Relaxed structures: V7Ru

A uniaxial stress strained V7Ru along [001]. Positive strain is tensile. The atoms and the rest of the lattice relaxed, so that the only stress is the imposed one.

V7Ru (I4/mmm), relaxed in SOGGA11 (VASP):
{"group": "I4/mmm", "cell": {"a": 4.293, "c": 12.164}, "sites": [["Ru", "2b", 0, 0, 0.5], ["V", "2a", 0, 0, 0], ["V", "4e", 0, 0, 0.2455], ["V", "8g", 0, 0.5, 0.1239]]}

V7Ru (I4/mmm), -1.5% uniaxial strain along [001], relaxed in r2SCAN (our DFT code):
{"group": "I4/mmm", "cell": {"a": 4.228, "c": 11.72}, "sites": [["Ru", "2b", 0, 0, 0.5], ["V", "2a", 0, 0, 0], ["V", "4e", 0, 0, 0.245], ["V", "8g", 0, 0.5, 0.1252]]}

V7Ru (I4/mmm), -1.5% uniaxial strain along [001], relaxed in PBEsol (our DFT code):
{"group": "I4/mmm", "cell": {"a": 4.197, "c": 11.638}, "sites": [["Ru", "2b", 0, 0, 0.5], ["V", "2a", 0, 0, 0], ["V", "4e", 0, 0, 0.2455], ["V", "8g", 0, 0.5, 0.1255]]}

V7Ru (I4/mmm), -1.5% uniaxial strain along [001], relaxed in SOGGA11 (VASP):
{"group": "I4/mmm", "cell": {"a": 4.314, "c": 11.982}, "sites": [["Ru", "2b", 0, 0, 0.5], ["V", "2a", 0, 0, 0], ["V", "4e", 0, 0, 0.2456], ["V", "8g", 0, 0.5, 0.1242]]}

V7Ru (I4/mmm), -1.5% uniaxial strain along [001], relaxed in r2SCAN+rVV10 (our DFT code):
{"group": "I4/mmm", "cell": {"a": 4.218, "c": 11.68}, "sites": [["Ru", "2b", 0, 0, 0.5], ["V", "2a", 0, 0, 0], ["V", "4e", 0, 0, 0.2449], ["V", "8g", 0, 0.5, 0.1252]]}

V7Ru (I4/mmm), -1.5% uniaxial strain along [001], relaxed in HSE06 (our DFT code):
{"group": "I4/mmm", "cell": {"a": 4.198, "c": 11.71}, "sites": [["Ru", "2b", 0, 0, 0.5], ["V", "2a", 0, 0, 0], ["V", "4e", 0, 0, 0.2434], ["V", "8g", 0, 0.5, 0.1249]]}

V7Ru (I4/mmm), -3% uniaxial strain along [001], relaxed in r2SCAN (our DFT code):
{"group": "I4/mmm", "cell": {"a": 4.25, "c": 11.542}, "sites": [["Ru", "2b", 0, 0, 0.5], ["V", "2a", 0, 0, 0], ["V", "4e", 0, 0, 0.2449], ["V", "8g", 0, 0.5, 0.1255]]}

V7Ru (I4/mmm), -3% uniaxial strain along [001], relaxed in PBEsol (our DFT code):
{"group": "I4/mmm", "cell": {"a": 4.218, "c": 11.461}, "sites": [["Ru", "2b", 0, 0, 0.5], ["V", "2a", 0, 0, 0], ["V", "4e", 0, 0, 0.2455], ["V", "8g", 0, 0.5, 0.1258]]}

V7Ru (I4/mmm), -3% uniaxial strain along [001], relaxed in SOGGA11 (VASP):
{"group": "I4/mmm", "cell": {"a": 4.338, "c": 11.799}, "sites": [["Ru", "2b", 0, 0, 0.5], ["V", "2a", 0, 0, 0], ["V", "4e", 0, 0, 0.2456], ["V", "8g", 0, 0.5, 0.1246]]}

V7Ru (I4/mmm), -3% uniaxial strain along [001], relaxed in r2SCAN+rVV10 (our DFT code):
{"group": "I4/mmm", "cell": {"a": 4.241, "c": 11.502}, "sites": [["Ru", "2b", 0, 0, 0.5], ["V", "2a", 0, 0, 0], ["V", "4e", 0, 0, 0.2449], ["V", "8g", 0, 0.5, 0.1254]]}

V7Ru (I4/mmm), -3% uniaxial strain along [001], relaxed in HSE06 (our DFT code):
{"group": "I4/mmm", "cell": {"a": 4.223, "c": 11.532}, "sites": [["Ru", "2b", 0, 0, 0.5], ["V", "2a", 0, 0, 0], ["V", "4e", 0, 0, 0.2435], ["V", "8g", 0, 0.5, 0.1253]]}

V7Ru (I4/mmm), -4.5% uniaxial strain along [001], relaxed in r2SCAN (our DFT code):
{"group": "I4/mmm", "cell": {"a": 4.273, "c": 11.363}, "sites": [["Ru", "2b", 0, 0, 0.5], ["V", "2a", 0, 0, 0], ["V", "4e", 0, 0, 0.2448], ["V", "8g", 0, 0.5, 0.1257]]}

V7Ru (I4/mmm), -4.5% uniaxial strain along [001], relaxed in PBEsol (our DFT code):
{"group": "I4/mmm", "cell": {"a": 4.239, "c": 11.284}, "sites": [["Ru", "2b", 0, 0, 0.5], ["V", "2a", 0, 0, 0], ["V", "4e", 0, 0, 0.2454], ["V", "8g", 0, 0.5, 0.1259]]}

V7Ru (I4/mmm), -4.5% uniaxial strain along [001], relaxed in SOGGA11 (VASP):
{"group": "I4/mmm", "cell": {"a": 4.362, "c": 11.617}, "sites": [["Ru", "2b", 0, 0, 0.5], ["V", "2a", 0, 0, 0], ["V", "4e", 0, 0, 0.2455], ["V", "8g", 0, 0.5, 0.1248]]}

V7Ru (I4/mmm), -4.5% uniaxial strain along [001], relaxed in r2SCAN+rVV10 (our DFT code):
{"group": "I4/mmm", "cell": {"a": 4.264, "c": 11.324}, "sites": [["Ru", "2b", 0, 0, 0.5], ["V", "2a", 0, 0, 0], ["V", "4e", 0, 0, 0.2448], ["V", "8g", 0, 0.5, 0.1257]]}

V7Ru (I4/mmm), -4.5% uniaxial strain along [001], relaxed in HSE06 (our DFT code):
{"group": "I4/mmm", "cell": {"a": 4.247, "c": 11.354}, "sites": [["Ru", "2b", 0, 0, 0.5], ["V", "2a", 0, 0, 0], ["V", "4e", 0, 0, 0.2436], ["V", "8g", 0, 0.5, 0.1255]]}

V7Ru (I4/mmm), -4.5% uniaxial strain along [001], other dimensions held, relaxed in r2SCAN (our DFT code):
{"group": "I4/mmm", "cell": {"a": 4.207, "c": 11.363}, "sites": [["Ru", "2b", 0, 0, 0.5], ["V", "2a", 0, 0, 0], ["V", "4e", 0, 0, 0.2451], ["V", "8g", 0, 0.5, 0.1258]]}

V7Ru (I4/mmm), -4.5% uniaxial strain along [001], other dimensions held, relaxed in PBEsol (our DFT code):
{"group": "I4/mmm", "cell": {"a": 4.176, "c": 11.284}, "sites": [["Ru", "2b", 0, 0, 0.5], ["V", "2a", 0, 0, 0], ["V", "4e", 0, 0, 0.2457], ["V", "8g", 0, 0.5, 0.126]]}

V7Ru (I4/mmm), -4.5% uniaxial strain along [001], other dimensions held, relaxed in SOGGA11 (VASP):
{"group": "I4/mmm", "cell": {"a": 4.293, "c": 11.617}, "sites": [["Ru", "2b", 0, 0, 0.5], ["V", "2a", 0, 0, 0], ["V", "4e", 0, 0, 0.2457], ["V", "8g", 0, 0.5, 0.1249]]}

V7Ru (I4/mmm), -4.5% uniaxial strain along [001], other dimensions held, relaxed in r2SCAN+rVV10 (our DFT code):
{"group": "I4/mmm", "cell": {"a": 4.197, "c": 11.324}, "sites": [["Ru", "2b", 0, 0, 0.5], ["V", "2a", 0, 0, 0], ["V", "4e", 0, 0, 0.2452], ["V", "8g", 0, 0.5, 0.1257]]}

V7Ru (I4/mmm), -4.5% uniaxial strain along [001], other dimensions held, relaxed in HSE06 (our DFT code):
{"group": "I4/mmm", "cell": {"a": 4.172, "c": 11.354}, "sites": [["Ru", "2b", 0, 0, 0.5], ["V", "2a", 0, 0, 0], ["V", "4e", 0, 0, 0.2439], ["V", "8g", 0, 0.5, 0.1256]]}
